Crystal record: Cs4Pd2Te3Se (Pm)

This crystal was modelled from Cs2PdTe2 (Pbam) by replacing 25% of the Te by Se in an ordered pattern.

HSE06: hybrid DFT, gave the structure
r2SCAN: meta-GGA DFT, relaxed for itself
MACE-MPA-0: machine-learned potential, relaxed for itself
r2SCAN+D3(BJ): meta-GGA DFT, relaxed for itself

Computing times, on virtual CPUs of a shared AMD EPYC server
Method | k-points | One run
HSE06 | 3×2×5 | 97 s on 2 CPUs
r2SCAN | 4×2×6 | 97 s on 1 CPU
r2SCAN+D3(BJ) | 4×2×6 | 64 s on 1 CPU
MACE-MPA-0 | n/a | under 1 s on 1 CPU
One run is the wall time to compute the 10-atom cell from scratch, at fixed geometry with those k-points, plus any analysis of its bands, orbitals and charges, which differs between methods. Semilocal runs correct the energies, forces and stresses of HSE06 for a coarse k-mesh, and a single run's time leaves them out.

Spin-orbit coupling is left out of the properties listed below, though the crystal holds Te. The HSE06 k-mesh is coarse, which can put its gap about 0.05 eV off.

The crystal is monoclinic (Pm). Its primitive cell in POSCAR format:
Cs4Pd2Te3Se
1.0
7.068 -0.026 0
-0.0514 13.0826 0
0 0 4.0243
Pd Se Te Cs
2 1 3 4
Direct
0.0162 0.0123 0
0.4938 0.4977 0
0.1689 0.0997 0.5
0.8571 0.9127 0.5
0.6493 0.397 0.5
0.343 0.6001 0.5
0.1119 0.3336 0
0.8832 0.6496 0
0.5918 0.1451 0
0.3846 0.8521 0

Property | HSE06 | r2SCAN | MACE-MPA-0 | r2SCAN+D3(BJ)
Band gap (eV) | 1.81 | 1.22 | n/a | 1.24
Formation energy (eV/atom) | −0.989 | −0.995 | −0.842 | −0.986
Volume per atom (Å³) | 37.21 | 37.07 | 38.14 | 36.06
Bulk modulus (GPa) | 22 | 24 | 19 | n/a
Harmonic-mean electron mass (m_e) | n/a | 0.798 | n/a | 0.783
Harmonic-mean hole mass (m_e) | n/a | 2.34 | n/a | n/a
Shear modulus (GPa) | 6 | 7 | 6 | n/a
Debye temperature from elasticity (K) | 103 | 116 | 104 | n/a

In HSE06 the gap is indirect. PBEsol in a DFT program disagrees on the harmonic-mean hole mass, giving 1.73 m_e.

At 0 K, PBEsol in a DFT program finds no imaginary vibration at the zone centre.